Crystal record: TaNb3As2N2 (Pmm2)

This crystal was built from TaNb3As2P2 (Pmm2; itself made from NbP by substitution) by replacing P by N.

PBEsol: plane-wave DFT (VASP), gave the structure
SevenNet-l3i5: machine-learned potential, relaxed for itself

Computing times, on virtual CPUs of a shared server
Method | k-points | One run
PBEsol (VASP) | 12×12×4 | 3.3 min on 4 CPUs
SevenNet-l3i5 | n/a | under 1 s on 1 CPU
One run is the wall time to compute the 8-atom cell from scratch, at fixed geometry with those k-points, plus any analysis of its bands, orbitals and charges, which differs between methods.

The density of states is a broadened average over interpolated bands, and can be 20% or more from the value at the Fermi level itself.

The crystal is orthorhombic (Pmm2). Its primitive cell in fractional coordinates:
a, b, c = 3.1, 3.134, 11.425 Å; α, β, γ = 90°, 90°, 90°
N 0 0 0.0971
N 0.5 0 0.3173
As 0.5 0.5 0.571
As 0 0.5 0.8539
Nb 0 0 0.4629
Nb 0 0.5 0.247
Nb 0.5 0 0.7483
Ta 0.5 0.5 0.033

Formation energy (eV/atom): PBEsol gives −0.706, SevenNet-l3i5 gives −0.580
Volume per atom (Å³): PBEsol gives 13.88, SevenNet-l3i5 gives 14.29
Density of states at E_F (states/eV per atom): PBEsol gives 0.20

It has no band gap in PBEsol, and the states at the Fermi level are mainly Nb d.

At 0 K, SevenNet-l3i5 finds it unstable, with imaginary vibration at the zone centre (down to 52i cm⁻¹).